Relaxed structures: Zn2Sn2GeO8

In Zn2Sn2GeO8, every Sn atom was replaced by Hf or Pb. Each began in the structure of Zn2Sn2GeO8, and the atoms and the lattice relaxed within its symmetry.

Zn2Sn2GeO8 (C2/m), relaxed in r2SCAN (VASP):
{"group": "C2/m", "cell": {"a": 11.017, "b": 3.126, "c": 10.359, "beta": 114.23}, "sites": [["Ge", "2a", 0, 0, 0], ["O", "4i", 0.088, 0, 0.1986], ["O", "4i", 0.1, 0.5, 0.9723], ["O", "4i", 0.1147, 0, 0.7117], ["O", "4i", 0.1358, 0.5, 0.4447], ["Sn", "4i", 0.0166, 0.5, 0.7529], ["Zn", "4i", 0.186, 0, 0.5733]]}

Zn2Sn2GeO8 (C2/m), relaxed in LDA (SIESTA):
{"group": "C2/m", "cell": {"a": 10.718, "b": 3.123, "c": 10.26, "beta": 118.27}, "sites": [["Ge", "2a", 0, 0, 0], ["O", "4i", 0.0895, 0, 0.2103], ["O", "4i", 0.1112, 0.5, 0.9864], ["O", "4i", 0.1311, 0.5, 0.4537], ["O", "4i", 0.1402, 0, 0.7314], ["Sn", "4i", 0.0325, 0.5, 0.7579], ["Zn", "4i", 0.1981, 0, 0.5833]]}

Zn2Hf2GeO8 (C2/m), relaxed in PBEsol (VASP):
{"group": "C2/m", "cell": {"a": 11.385, "b": 3.14, "c": 10.024, "beta": 120.03}, "sites": [["Ge", "2a", 0, 0, 0], ["Hf", "4i", 0.0293, 0.5, 0.747], ["O", "4i", 0.0879, 0, 0.2163], ["O", "4i", 0.1004, 0.5, 0.982], ["O", "4i", 0.1271, 0, 0.7233], ["O", "4i", 0.136, 0.5, 0.4644], ["Zn", "4i", 0.2204, 0, 0.6055]]}

Zn2Hf2GeO8 (C2/m), relaxed in LDA (SIESTA):
{"group": "C2/m", "cell": {"a": 11.394, "b": 3.108, "c": 9.843, "beta": 121.85}, "sites": [["Ge", "2a", 0, 0, 0], ["Hf", "4i", 0.0323, 0.5, 0.7426], ["O", "4i", 0.0929, 0, 0.2258], ["O", "4i", 0.1018, 0.5, 0.9841], ["O", "4i", 0.1328, 0, 0.7298], ["O", "4i", 0.1368, 0.5, 0.4744], ["Zn", "4i", 0.2324, 0, 0.6168]]}

Zn2Pb2GeO8 (C2/m), relaxed in PBEsol (VASP):
{"group": "C2/m", "cell": {"a": 11.157, "b": 3.242, "c": 10.602, "beta": 115.75}, "sites": [["Ge", "2a", 0, 0, 0], ["O", "4i", 0.0836, 0, 0.1953], ["O", "4i", 0.1058, 0.5, 0.9851], ["O", "4i", 0.1289, 0, 0.7107], ["O", "4i", 0.1377, 0.5, 0.4478], ["Pb", "4i", 0.03, 0.5, 0.7591], ["Zn", "4i", 0.1851, 0, 0.5659]]}

Zn2Pb2GeO8 (C2/m), relaxed in LDA (SIESTA):
{"group": "C2/m", "cell": {"a": 10.611, "b": 3.237, "c": 10.617, "beta": 118.67}, "sites": [["Ge", "2a", 0, 0, 0], ["O", "4i", 0.0835, 0, 0.2012], ["O", "4i", 0.1185, 0.5, 0.9978], ["O", "4i", 0.1306, 0.5, 0.4513], ["O", "4i", 0.1549, 0, 0.7267], ["Pb", "4i", 0.0475, 0.5, 0.7679], ["Zn", "4i", 0.1887, 0, 0.5682]]}

Zn2Pb2GeO8 (C2/m), held on the lattice of Zn2Sn2GeO8, relaxed in r2SCAN (VASP):
{"group": "C2/m", "cell": {"a": 11.016, "b": 3.126, "c": 10.359, "beta": 114.24}, "sites": [["Ge", "2a", 0, 0, 0], ["O", "4i", 0.0875, 0, 0.1985], ["O", "4i", 0.1054, 0.5, 0.9833], ["O", "4i", 0.1328, 0.5, 0.4525], ["O", "4i", 0.1437, 0, 0.7258], ["Pb", "4i", 0.0299, 0.5, 0.7553], ["Zn", "4i", 0.1984, 0, 0.5779]]}

Zn2Pb2GeO8 (C2/m), held on the lattice of Zn2Sn2GeO8, relaxed in PBEsol (VASP):
{"group": "C2/m", "cell": {"a": 11.122, "b": 3.129, "c": 10.417, "beta": 110.51}, "sites": [["Ge", "2a", 0, 0, 0], ["O", "4i", 0.0921, 0, 0.1909], ["O", "4i", 0.1001, 0.5, 0.972], ["O", "4i", 0.1282, 0, 0.7138], ["O", "4i", 0.1381, 0.5, 0.4466], ["Pb", "4i", 0.0165, 0.5, 0.751], ["Zn", "4i", 0.186, 0, 0.5674]]}

Zn2Pb2GeO8 (C2/m), held on the lattice of Zn2Sn2GeO8, relaxed in LDA (SIESTA):
{"group": "C2/m", "cell": {"a": 10.714, "b": 3.123, "c": 10.262, "beta": 118.26}, "sites": [["Ge", "2a", 0, 0, 0], ["O", "4i", 0.0909, 0, 0.2104], ["O", "4i", 0.1147, 0.5, 0.9946], ["O", "4i", 0.1305, 0.5, 0.4619], ["O", "4i", 0.168, 0, 0.7442], ["Pb", "4i", 0.0439, 0.5, 0.7592], ["Zn", "4i", 0.2092, 0, 0.5874]]}
